Crystal record: CdAl2C (P63/mmc)

This crystal was modelled from GaAl2C (P63/mmc) by replacing Ga by Cd.

r2SCAN: meta-GGA DFT (VASP), gave the structure
PBEsol: plane-wave DFT (GPAW), relaxed for itself
MACE-MPA-0: machine-learned potential, relaxed for itself
AM05: plane-wave DFT (VASP), relaxed for itself

Computing times, on virtual CPUs of a shared Intel Xeon server
Method | k-points | One run
r2SCAN (VASP) | 13×13×3 | not given
PBEsol (GPAW) | 13×13×3 | 1.8 min on 2 CPUs
AM05 (VASP) | 13×13×3 | not given
rMS-RPBEl (VASP) | 13×13×3 | not given
r2SCAN+D4 (VASP) | 13×13×3 | not given
HSE06 (VASP) | 14×14×4 | not given
MACE-MPA-0 | n/a | under 1 s on 1 CPU
One run is the wall time to compute the 8-atom cell from scratch, at fixed geometry with those k-points, plus any analysis of its bands, orbitals and charges, which differs between methods. HSE06 (VASP) takes its exact exchange from every second k-point along each axis.

r2SCAN: This metal's shear constants change too much with the k-mesh or smearing to give. The formation energy's elemental references include diamond-cubic C. The density of states is a broadened average over interpolated bands, and can be 20% or more from the value at the Fermi level itself.

data_CdAl2C
_symmetry_space_group_name_H-M 'P63/mmc'
_symmetry_Int_Tables_number 194
_cell_length_a 3.082
_cell_length_b 3.082
_cell_length_c 14.013
_cell_angle_alpha 90
_cell_angle_beta 90
_cell_angle_gamma 120
loop_
_atom_site_label
_atom_site_fract_x
_atom_site_fract_y
_atom_site_fract_z
C1 0 0 0
Al1 0.6667 0.3333 0.0737
Cd1 0.3333 0.6667 0.25

Formation energy (eV/atom): r2SCAN gives −0.009, PBEsol gives 0.049, MACE-MPA-0 gives 0.028, AM05 gives 0.069
Volume per atom (Å³): r2SCAN gives 14.41, PBEsol gives 14.28, MACE-MPA-0 gives 14.71, AM05 gives 14.27
Bulk modulus (GPa): MACE-MPA-0 gives 88
Density of states at E_F (states/eV per atom): r2SCAN gives 0.28, PBEsol gives 0.31, AM05 gives 0.31
Highest phonon at Γ (cm⁻¹): PBEsol gives 597, MACE-MPA-0 gives 479

It has no band gap in r2SCAN. It has none in HSE06 either.

At 0 K, MACE-MPA-0 finds no imaginary vibration in a supercell of 32 atoms.